Crystal record: Co6MnO8 (R-3m)

Co6MnO8 was derived from Ni6MnO8 (Fm-3m) by replacing Ni by Co.

Method
Quantum ESPRESSO relaxed the cell in PBE, with GBRV 1.5 ultrasoft PBE pseudopotentials, cutoffs of 45 Ry for the orbitals and 360 Ry for the density, and Gaussian smearing of 0.1 eV.

Computing times, on virtual CPUs of a shared server
Method | k-points | One run
PBE (Quantum ESPRESSO) | 6×6×6 | 2.2 min on 16 CPUs
One run is the wall time to compute the 15-atom cell from scratch, at fixed geometry with those k-points, plus any analysis of its bands, orbitals and charges, which differs between methods.

The density of states is a broadened average over interpolated bands, and can be 20% or more from the value at the Fermi level itself. PBE often misses the gap of magnetic compounds like this one. The formation energy's elemental references include antiferromagnetic fcc Mn. Bulk Co6MnO8 was computed with one antiparallel order, which can lower its symmetry. At its relaxed geometry under PBE, the parallel order ends about 145 meV per magnetic atom higher, and no other order was tried.

Structure
Trigonal, R-3m (No. 166, hexagonal axes), with a = 5.832 Å, c = 15.054 Å
O 18h (0.1550, 0.3100, 0.0746), 6c (0, 0, 0.2470)
Mn 3a (0, 0, 0)
Co 9d (0, 1/2, 1/2), 9e (0, 1/2, 0)

Stability
The machine-learned potential MACE-MPA-0 relaxes the crystal into a higher symmetry, or very nearly so.

Properties
Property | PBE
Formation energy (eV/atom) | −0.830
Spin moment per atom (μB) | 0.19
Volume per atom (Å³) | 9.85
Density of states within 0.4 eV of E_F (states/eV per atom) | 0.98

It has no band gap in PBE, and the states at the Fermi level are mainly Co d. In GPAW, PBE gives a density of states within 0.4 eV of E_F of 0.88 states/eV per atom.